Trigonal Y2ScCu9 from first principles

Y2ScCu9 was built from Y2ScFe9 (R-3m) by replacing Fe by Cu.

Method
r2SCAN: meta-GGA DFT (VASP), gave the structure
PBEsol: plane-wave DFT (VASP), relaxed for itself
SevenNet-0: machine-learned potential, relaxed for itself

Computing times, on virtual CPUs of a shared AMD EPYC server
Method | k-points | One run
r2SCAN (VASP) | 7×7×7 | 4.3 min on 16 CPUs
PBEsol (VASP) | 7×7×7 | 2.3 min on 6 CPUs
SevenNet-0 | n/a | under 1 s on 1 CPU
One run is the wall time to compute the 12-atom cell from scratch, at fixed geometry with those k-points, plus any analysis of its bands, orbitals and charges, which differs between methods.

The density of states is a broadened average over interpolated bands, and can be 20% or more from the value at the Fermi level itself.

Structure
The crystal is trigonal (R-3m). Its primitive cell in POSCAR format:
Y2ScCu9
1.0
-5.0314 0 0
2.5157 -4.3573 0
2.5157 1.4524 8.3086
Sc Cu Y
1 9 2
Direct
0 0 0
0 0.5 0.5
0.6653 0.3327 0.998
0.3347 0.6673 0.002
0.3391 0.4195 0.7586
0.6609 0.5805 0.2414
0.3391 0.9196 0.7586
0.6609 0.0804 0.2414
0.839 0.4195 0.7586
0.161 0.5805 0.2414
0.2765 0.1382 0.4147
0.7235 0.8618 0.5853

Properties
Formation energy (eV/atom): r2SCAN gives −0.161, PBEsol gives −0.164, SevenNet-0 gives −0.186
Volume per atom (Å³): r2SCAN gives 15.18, PBEsol gives 14.84, SevenNet-0 gives 15.54
Bulk modulus (GPa): SevenNet-0 gives 102
Density of states within 0.4 eV of E_F (states/eV per atom): r2SCAN gives 0.62, PBEsol gives 0.65

It has no band gap in r2SCAN.

Stability
At 0 K, SevenNet-0 finds no imaginary vibration in a supercell of 48 atoms.